Tetragonal Hf6Fe7Ga16 from first principles

The starting structure is that of Zr6Rh7Al16 (Fm-3m), with Rh replaced by Fe, Zr replaced by Hf, and Al replaced by Ga.

Method
VASP relaxed the atoms and the lattice in PBE, with PBE PAW potentials (Fe_pv, Ga_d, Hf_pv), a 520 eV cutoff, Gaussian smearing of 0.1 eV and 4×4×4 k-points along the computed cell's own vectors. The spins are collinear and spin–orbit coupling is left out, so no moment has an orbital part. An atom's moment is the part within a sphere round it, so the atoms' moments needn't add up to the cell's. In a test, such moments on V to Ni lay typically 0.2 to 0.4 μB from measured ordered moments. In a test, a search of spin orders like the one below ended with antiparallel spins for three in four known antiferromagnets, and with parallel ones for seven in eight ferromagnets.

Computing times, on virtual CPUs of a shared Intel Xeon server
Method | k-points | Work | Runs | Total CPU time
PBE (VASP) | 4×4×4 | 1 cell of 29 atoms, relaxed | 7 | 12 h
A total includes any relaxation, mostly from another method's geometry, and further runs for band edges, spin states, other properties or references, whose cells and meshes can differ.

The PBE formation energy is against the pure elements, each relaxed by the same method, and has no fitted corrections. In a test on known compounds, such values lay typically 0.05 eV per atom from measured enthalpies, and over 0.18 in one case of ten. It doesn't show whether the crystal is stable against other compounds.

Results
Property | Method and value
Net spin moment of the 29-atom cell | PBE gives 1.35 μB
Formation energy | PBE gives −0.289 eV/atom
Volume | PBE gives 15.34 Å³ per atom

In PBE the state given has antiparallel spins that don't cancel, and no gap or one of under 0.1 eV. Its spins started with sizes of 3 μB on Fe. The crystal was first relaxed from a start with parallel spins, and two other patterns of signs were then tried at that geometry. The lower lay 36 meV per atom of Fe below the first state, so it was relaxed in its turn and is the one given. The first had parallel spins, with a net moment of 8.69 μB for this cell. An order that wasn't tried may lie lower. The relaxation kept the symmetry of the atoms and their starting spins. Any distortions of under 0.02 Å were then averaged out. The crystal started in the space group Fm-3m and ended in I4/mmm. That change may belong to this one state at 0 K, and need not be seen in a sample.

Structure
The crystal is tetragonal, I4/mmm (No. 139), with a = 8.609 Å, c = 12.009 Å. These and the sites are of the conventional cell, and the computed one has 29 atoms.

Element | Site | Position | Spin moment in PBE (μB)
Fe | 2a | 0, 0, 0 | −1.64
Fe | 4c | 0, 1/2, 0 | −1.65
Fe | 8f | 1/4, 1/4, 1/4 | 1.48
Ga | 16n | 0, 0.2445, 0.1215 | 0.00
Ga | 16n | 0, 0.3146, 0.3418 | 0.00
Hf | 4e | 0, 0, 0.2942 | 0.08
Hf | 8h | 0.2938, 0.2938, 0 | 0.02